Relaxed structures: SnZnO2

One point defect at a time was put into SnZnO2: Zn vacancy (site 1 of 2); Sn vacancy (4-fold site); Sn interstitial. The perfect cell has 32 atoms. Its lattice was held, and the atoms relaxed.

SnZnO2 (P-1), relaxed in HSE06:
{"group": "P-1", "cell": {"a": 3.372, "b": 8.34, "c": 9.267, "alpha": 88.35, "beta": 79.52, "gamma": 78.39}, "sites": [["O", "2i", 0.0604, 0.1041, 0.2756], ["O", "2i", 0.2241, 0.1871, 0.866], ["O", "2i", 0.3986, 0.1756, 0.5279], ["O", "2i", 0.4519, 0.6564, 0.9381], ["Sn", "2i", 0.1189, 0.7029, 0.5577], ["Sn", "2i", 0.3448, 0.6428, 0.1655], ["Zn", "2i", 0.0947, 0.2216, 0.0902], ["Zn", "2i", 0.3889, 0.0256, 0.6966]]}

SnZnO2 (P-1), relaxed in r2SCAN:
{"group": "P-1", "cell": {"a": 3.382, "b": 8.207, "c": 9.151, "alpha": 89.38, "beta": 79.39, "gamma": 78.23}, "sites": [["O", "2i", 0.0452, 0.35, 0.0656], ["O", "2i", 0.0987, 0.8259, 0.476], ["O", "2i", 0.2768, 0.809, 0.1336], ["O", "2i", 0.4378, 0.8968, 0.7267], ["Sn", "2i", 0.1533, 0.3648, 0.8318], ["Sn", "2i", 0.3778, 0.302, 0.4441], ["Zn", "2i", 0.1088, 0.9757, 0.3061], ["Zn", "2i", 0.4024, 0.7797, 0.9113]]}

SnZnO2 (P-1), relaxed in r2SCAN+rVV10:
{"group": "P-1", "cell": {"a": 3.391, "b": 8.063, "c": 9.071, "alpha": 89.81, "beta": 79.26, "gamma": 78.05}, "sites": [["O", "2i", 0.0453, 0.3516, 0.0664], ["O", "2i", 0.0983, 0.8241, 0.4794], ["O", "2i", 0.2762, 0.8071, 0.1353], ["O", "2i", 0.4383, 0.8961, 0.7268], ["Sn", "2i", 0.1534, 0.3683, 0.8291], ["Sn", "2i", 0.3737, 0.3086, 0.4452], ["Zn", "2i", 0.1054, 0.9781, 0.31], ["Zn", "2i", 0.3996, 0.7819, 0.9129]]}

A neutral Zn vacancy (site 1 of 2) in SnZnO2 (P-1), 32-atom cell, relaxed in HSE06:
31
Lattice="6.7442 0.0304 0.0052 -1.6422 -8.1764 -0.0681 1.6931 0.1564 -9.1098" pbc="T T T"
O 5.797 -4.943 -8.665
Zn 4.372 -6.15 -8.241
O 2.775 -4.736 -8.184
O 1.109 -1.769 -7.994
O 4.113 -1.783 -7.998
Sn 5.958 -3.077 -7.672
Sn 2.598 -2.968 -7.08
O 4.268 -7.384 -6.78
O 0.91 -7.519 -6.584
Zn 4.228 -0.286 -6.514
Zn 7.62 -0.265 -6.476
Sn 0.885 -5.866 -5.4
Sn 4.223 -5.739 -5.169
O 0.796 -1.347 -4.79
O 4.255 -1.264 -4.775
O 5.915 -6.621 -4.407
O 2.561 -6.582 -4.258
Sn 2.53 -2.278 -4.001
Sn 5.888 -2.234 -3.944
Zn -0.792 -7.744 -2.808
Zn 2.518 -7.79 -2.721
O 2.478 -0.692 -2.403
O 5.923 -0.603 -2.363
O -0.776 -5.987 -1.619
Sn 4.15 -4.833 -1.605
O 0.886 -3.116 -1.357
O 2.226 -6.445 -1.144
Sn 0.808 -5.058 -1.014
Zn 2.5 -1.929 -0.874
Zn 6.056 -1.838 -0.845
O 4.317 -2.788 -0.699

A neutral Zn vacancy (site 1 of 2) in SnZnO2 (P-1), 32-atom cell, relaxed in PBEsol:
31
Lattice="6.8224 0.0363 0.0061 -1.6704 -7.8749 0.0538 1.7107 0.286 -8.875" pbc="T T T"
O 5.912 -4.676 -8.315
Zn 4.43 -5.828 -7.953
O 2.809 -4.506 -7.907
O 4.136 -1.574 -7.707
O 7.905 -1.553 -7.707
Sn 6.014 -2.802 -7.343
Sn 2.609 -2.747 -6.805
O 4.289 -6.992 -6.457
O 0.902 -7.076 -6.358
Zn 4.254 -0.099 -6.238
Zn 7.704 -0.06 -6.194
Sn 0.873 -5.4 -5.198
Sn 4.256 -5.272 -4.915
O 0.826 -1.209 -4.546
O 4.279 -1.12 -4.52
O 5.978 -6.247 -4.28
O 2.55 -6.176 -4.105
Sn 5.958 -2.229 -3.867
Sn 2.552 -2.267 -3.814
Zn -0.818 -7.517 -2.763
Zn 2.558 -7.551 -2.702
O 2.513 -0.647 -2.325
O 5.988 -0.585 -2.322
O -0.778 -5.9 -1.478
Sn 4.226 -4.7 -1.517
O 0.88 -2.955 -1.354
O 2.364 -6.192 -1.108
Sn 0.822 -4.911 -0.994
Zn 2.508 -1.801 -0.777
Zn 6.095 -1.732 -0.778
O 4.33 -2.641 -0.622

A neutral Zn vacancy (site 1 of 2) in SnZnO2 (P-1), 32-atom cell, relaxed in r2SCAN:
31
Lattice="6.7646 0.0405 0.0079 -1.6601 -8.0446 0.0112 1.6943 0.2446 -8.9891" pbc="T T T"
O 5.821 -4.79 -8.473
Zn 4.386 -5.993 -8.079
O 2.784 -4.606 -8.031
O 4.107 -1.652 -7.853
O 7.854 -1.611 -7.843
Sn 5.965 -2.91 -7.505
Sn 2.592 -2.837 -6.945
O 4.253 -7.185 -6.596
O 0.889 -7.305 -6.446
Zn 4.228 -0.178 -6.373
Zn 7.632 -0.145 -6.332
Sn 0.86 -5.635 -5.28
Sn 4.21 -5.503 -5.023
O 0.805 -1.236 -4.649
O 4.257 -1.147 -4.624
O 5.915 -6.425 -4.313
O 2.53 -6.38 -4.159
Sn 2.535 -2.254 -3.92
Sn 5.908 -2.211 -3.898
Zn -0.811 -7.648 -2.778
Zn 2.52 -7.689 -2.707
O 2.486 -0.67 -2.364
O 5.94 -0.588 -2.337
O -0.778 -5.973 -1.521
Sn 4.173 -4.788 -1.546
O 0.876 -3.045 -1.325
O 2.287 -6.349 -1.106
Sn 0.814 -4.999 -0.993
Zn 2.497 -1.863 -0.829
Zn 6.059 -1.771 -0.806
O 4.316 -2.719 -0.656

A neutral Zn vacancy (site 1 of 2) in SnZnO2 (P-1), 32-atom cell, relaxed in r2SCAN+rVV10:
31
Lattice="6.7822 0.0443 0.0076 -1.6696 -7.8992 0.0473 1.699 0.2825 -8.906" pbc="T T T"
O 5.85 -4.681 -8.359
Zn 4.397 -5.871 -7.991
O 2.79 -4.508 -7.938
O 4.11 -1.582 -7.749
O 7.866 -1.547 -7.743
Sn 5.978 -2.809 -7.394
Sn 2.595 -2.756 -6.847
O 4.255 -7.014 -6.481
O 0.883 -7.107 -6.384
Zn 4.23 -0.114 -6.273
Zn 7.655 -0.078 -6.234
Sn 0.856 -5.44 -5.222
Sn 4.219 -5.313 -4.939
O 0.81 -1.196 -4.566
O 4.258 -1.112 -4.542
O 5.936 -6.254 -4.276
O 2.522 -6.212 -4.128
Sn 2.535 -2.248 -3.857
Sn 5.923 -2.202 -3.869
Zn -0.821 -7.525 -2.765
Zn 2.525 -7.559 -2.704
O 2.495 -0.653 -2.343
O 5.952 -0.573 -2.326
O -0.78 -5.907 -1.469
Sn 4.195 -4.712 -1.517
O 0.874 -2.972 -1.317
O 2.316 -6.235 -1.096
Sn 0.814 -4.921 -0.984
Zn 2.498 -1.798 -0.791
Zn 6.068 -1.71 -0.778
O 4.318 -2.654 -0.629

A neutral Sn vacancy (4-fold site) in SnZnO2 (P-1), 32-atom cell, relaxed in HSE06:
31
Lattice="6.7442 0.0304 0.0052 -1.6422 -8.1764 -0.0681 1.6931 0.1564 -9.1098" pbc="T T T"
O 5.909 -5.412 -8.692
Zn 0.821 -6.257 -8.259
O 2.564 -5.347 -8.265
Zn 4.292 -6.295 -8.21
O 4.409 -1.302 -8.053
O 7.444 -1.273 -8.075
Sn 5.942 -2.639 -7.628
O 0.88 -7.307 -6.64
O 4.277 -7.271 -6.546
Zn 4.205 -0.205 -6.457
Zn 7.62 -0.214 -6.452
Sn 0.887 -5.697 -5.202
Sn 4.254 -5.658 -5.102
O 0.874 -1.303 -4.783
O 4.207 -1.266 -4.776
O 2.538 -6.586 -4.293
O 5.983 -6.555 -4.279
Sn 2.548 -2.301 -3.999
Sn 5.913 -2.262 -4.028
Zn -0.765 -7.863 -2.835
Zn 2.538 -7.86 -2.82
O 2.523 -0.791 -2.421
O 5.919 -0.7 -2.426
Sn 4.226 -5.001 -1.591
O -0.658 -6.279 -1.394
O 2.386 -6.301 -1.399
O 0.862 -3.128 -1.264
Sn 0.877 -5.072 -1.073
Zn 2.484 -1.905 -0.782
Zn 5.966 -1.865 -0.815
O 4.243 -3.004 -0.658

A neutral Sn vacancy (4-fold site) in SnZnO2 (P-1), 32-atom cell, relaxed in PBEsol:
31
Lattice="6.8224 0.0363 0.0061 -1.6704 -7.8749 0.0538 1.7107 0.286 -8.875" pbc="T T T"
O 5.965 -4.942 -8.314
Zn 0.818 -5.884 -7.984
Zn 4.326 -5.899 -7.916
O 2.576 -4.937 -7.914
O 7.57 -1.241 -7.781
O 4.417 -1.294 -7.733
Sn 6.019 -2.586 -7.354
O 0.881 -6.94 -6.388
O 4.315 -6.902 -6.278
Zn 4.252 -0.083 -6.239
Zn 7.709 -0.089 -6.242
Sn 0.887 -5.277 -4.991
Sn 4.294 -5.246 -4.856
O 0.898 -1.176 -4.574
O 4.241 -1.129 -4.557
O 2.539 -6.194 -4.096
O 6.062 -6.163 -4.085
Sn 2.576 -2.263 -3.862
Sn 5.983 -2.226 -3.947
Zn -0.787 -7.588 -2.743
Zn 2.564 -7.58 -2.724
O 5.987 -0.631 -2.369
O 2.552 -0.721 -2.33
Sn 4.262 -4.811 -1.549
O 0.872 -2.93 -1.339
O -0.7 -6.08 -1.222
O 2.431 -6.113 -1.203
Sn 0.881 -4.863 -0.99
Zn 6.03 -1.733 -0.769
O 4.295 -2.858 -0.675
Zn 2.51 -1.773 -0.709

A neutral Sn vacancy (4-fold site) in SnZnO2 (P-1), 32-atom cell, relaxed in r2SCAN:
31
Lattice="6.7646 0.0405 0.0079 -1.6601 -8.0446 0.0112 1.6943 0.2446 -8.9891" pbc="T T T"
O 5.9 -5.208 -8.494
Zn 4.285 -6.158 -8.069
Zn 0.803 -6.089 -8.113
O 2.553 -5.162 -8.066
O 4.412 -1.226 -7.9
O 7.473 -1.163 -7.935
Sn 5.972 -2.545 -7.488
O 0.867 -7.112 -6.485
O 4.268 -7.079 -6.38
Zn 4.21 -0.107 -6.33
Zn 7.642 -0.104 -6.321
Sn 0.87 -5.48 -5.079
Sn 4.246 -5.446 -4.965
O 0.878 -1.217 -4.673
O 4.213 -1.165 -4.656
O 2.515 -6.39 -4.176
O 5.992 -6.366 -4.173
Sn 5.93 -2.22 -3.974
Sn 2.554 -2.269 -3.941
Zn -0.779 -7.732 -2.776
Zn 2.529 -7.73 -2.762
O 2.527 -0.761 -2.378
O 5.939 -0.653 -2.394
Sn 4.223 -4.932 -1.539
O 2.38 -6.262 -1.279
O -0.68 -6.195 -1.303
O 0.869 -3.041 -1.258
Sn 0.878 -4.985 -1.005
Zn 5.995 -1.786 -0.791
Zn 2.49 -1.838 -0.749
O 4.273 -2.944 -0.65

A neutral Sn vacancy (4-fold site) in SnZnO2 (P-1), 32-atom cell, relaxed in r2SCAN+rVV10:
31
Lattice="6.7822 0.0443 0.0076 -1.6696 -7.8992 0.0473 1.699 0.2825 -8.906" pbc="T T T"
O 5.909 -5.05 -8.387
Zn 0.8 -5.962 -8.037
Zn 4.288 -6.015 -7.977
O 2.552 -5.011 -7.955
O 4.414 -1.202 -7.783
O 7.496 -1.122 -7.83
Sn 5.991 -2.506 -7.392
O 0.866 -6.945 -6.397
O 4.275 -6.912 -6.28
Zn 4.221 -0.06 -6.232
Zn 7.665 -0.056 -6.225
Sn 0.871 -5.298 -5.02
Sn 4.254 -5.271 -4.885
O 0.888 -1.191 -4.594
O 4.219 -1.139 -4.577
O 2.51 -6.229 -4.134
O 6.016 -6.2 -4.13
Sn 2.562 -2.261 -3.881
Sn 5.948 -2.207 -3.934
Zn -0.783 -7.595 -2.754
Zn 2.531 -7.589 -2.738
O 5.954 -0.62 -2.379
O 2.536 -0.734 -2.349
Sn 4.227 -4.842 -1.531
O -0.689 -6.09 -1.262
O 0.869 -2.949 -1.27
O 2.382 -6.151 -1.235
Sn 0.873 -4.882 -0.978
Zn 6.005 -1.718 -0.771
Zn 2.496 -1.772 -0.718
O 4.284 -2.879 -0.647

A neutral Sn interstitial in SnZnO2 (P-1), 32-atom cell, relaxed in HSE06:
33
Lattice="6.7442 0.0304 0.0052 -1.6422 -8.1764 -0.0681 1.6931 0.1564 -9.1098" pbc="T T T"
O 2.499 -5.227 -8.763
O 5.831 -5.467 -8.641
Zn 0.911 -6.287 -8.442
Zn 4.049 -6.315 -8.331
O 4.369 -1.267 -7.89
O 7.708 -1.36 -7.833
Sn 6.02 -2.729 -7.728
Sn 2.695 -2.676 -7.641
O 0.928 -7.114 -6.65
O 4.263 -7.146 -6.569
Zn 7.64 0.048 -6.433
Zn 4.215 -0.002 -6.343
Sn 0.907 -5.567 -5.128
Sn 4.26 -5.578 -5.109
O 4.208 -1.314 -4.904
O 0.968 -1.104 -4.86
Sn 6.04 -2.274 -4.442
O 2.572 -6.589 -4.307
O 5.973 -6.423 -4.191
Sn 2.573 -2.469 -4.165
Zn -0.731 -8.093 -3.096
Zn 4.218 -0.014 -3.123
O 5.938 -0.942 -2.775
O 2.563 -0.936 -2.663
Sn 4.858 -3.799 -2.235
Sn 0.953 -4.463 -1.551
Sn 4.044 -6.345 -1.438
O -1.118 -7.634 -0.981
O 2.661 -7.727 -0.859
Zn 2.782 -1.195 -0.759
Zn 6.101 -1.14 -0.739
O 1.006 -2.586 -0.586
O 4.387 -2.532 -0.641

A neutral Sn interstitial in SnZnO2 (P-1), 32-atom cell, relaxed in PBEsol:
33
Lattice="6.8224 0.0363 0.0061 -1.6704 -7.8749 0.0538 1.7107 0.286 -8.875" pbc="T T T"
O 2.509 -4.83 -8.38
O 5.825 -4.962 -8.224
Zn 0.868 -5.855 -8.145
Zn 4.04 -5.951 -7.922
O 4.46 -1.216 -7.656
O 7.844 -1.274 -7.632
Sn 6.116 -2.696 -7.502
Sn 2.736 -2.591 -7.384
O 0.913 -6.75 -6.405
Zn 7.743 0.119 -6.269
O 4.314 -6.858 -6.239
Zn 4.232 0.089 -6.202
Sn 0.881 -5.166 -4.934
Sn 4.272 -5.181 -4.904
O 4.191 -1.211 -4.759
O 1.034 -1.023 -4.688
Sn 6.09 -2.14 -4.413
O 2.56 -6.184 -4.111
O 6.021 -6.021 -3.984
Sn 2.579 -2.358 -3.999
Zn 4.248 0.075 -3.083
Zn -0.762 -7.669 -2.851
O 5.981 -0.793 -2.717
O 2.588 -0.775 -2.543
Sn 5.135 -3.712 -2.231
Sn 1.073 -4.381 -1.514
Sn 3.917 -6.01 -1.302
O -1.226 -7.255 -0.843
O 4.488 -2.496 -0.657
Zn 2.866 -1.205 -0.705
Zn 6.172 -1.093 -0.701
O 2.675 -7.478 -0.571
O 1.078 -2.499 -0.598

A neutral Sn interstitial in SnZnO2 (P-1), 32-atom cell, relaxed in r2SCAN:
33
Lattice="6.7646 0.0405 0.0079 -1.6601 -8.0446 0.0112 1.6943 0.2446 -8.9891" pbc="T T T"
O 2.478 -5.029 -8.525
O 5.783 -5.211 -8.378
Zn 0.865 -6.076 -8.267
Zn 4.006 -6.153 -8.091
O 4.409 -1.208 -7.778
O 7.756 -1.275 -7.75
Sn 6.06 -2.696 -7.633
Sn 2.71 -2.604 -7.516
O 0.909 -6.938 -6.505
O 4.266 -7.024 -6.378
Zn 4.204 0.052 -6.263
Zn 7.674 0.098 -6.349
Sn 0.883 -5.382 -5.011
Sn 4.244 -5.391 -4.996
O 4.163 -1.236 -4.815
O 1.02 -1.043 -4.77
Sn 6.039 -2.179 -4.45
O 2.554 -6.399 -4.183
O 5.967 -6.229 -4.07
Sn 2.555 -2.385 -4.064
Zn 4.223 0.051 -3.08
Zn -0.758 -7.877 -2.94
O 5.949 -0.856 -2.754
O 2.563 -0.837 -2.588
Sn 5.024 -3.757 -2.256
Sn 1.018 -4.468 -1.492
Sn 3.939 -6.132 -1.326
O -1.191 -7.436 -0.903
O 2.656 -7.611 -0.704
O 4.434 -2.518 -0.676
Zn 2.813 -1.199 -0.729
Zn 6.107 -1.085 -0.729
O 1.053 -2.567 -0.595

A neutral Sn interstitial in SnZnO2 (P-1), 32-atom cell, relaxed in r2SCAN+rVV10:
33
Lattice="6.7822 0.0443 0.0076 -1.6696 -7.8992 0.0473 1.699 0.2825 -8.906" pbc="T T T"
O 2.479 -4.865 -8.409
O 5.773 -5.015 -8.255
Zn 0.851 -5.897 -8.164
Zn 3.999 -5.998 -7.962
O 4.43 -1.18 -7.688
O 7.79 -1.241 -7.674
Sn 6.079 -2.655 -7.541
Sn 2.717 -2.563 -7.421
O 0.901 -6.774 -6.421
O 4.275 -6.88 -6.269
Zn 7.699 0.129 -6.284
Zn 4.205 0.085 -6.195
Sn 0.873 -5.206 -4.956
Sn 4.242 -5.222 -4.931
O 4.161 -1.214 -4.761
O 1.039 -1.026 -4.715
Sn 6.056 -2.131 -4.429
O 2.543 -6.23 -4.14
O 5.98 -6.06 -4.022
Sn 2.561 -2.352 -4.006
Zn 4.225 0.079 -3.068
Zn -0.763 -7.697 -2.873
O 5.959 -0.799 -2.736
O 2.57 -0.789 -2.553
Sn 5.086 -3.701 -2.242
Sn 1.042 -4.408 -1.488
Sn 3.906 -6.001 -1.291
O -1.212 -7.278 -0.856
O 4.452 -2.493 -0.663
Zn 2.827 -1.185 -0.708
Zn 6.129 -1.073 -0.717
O 2.661 -7.487 -0.621
O 1.071 -2.52 -0.592
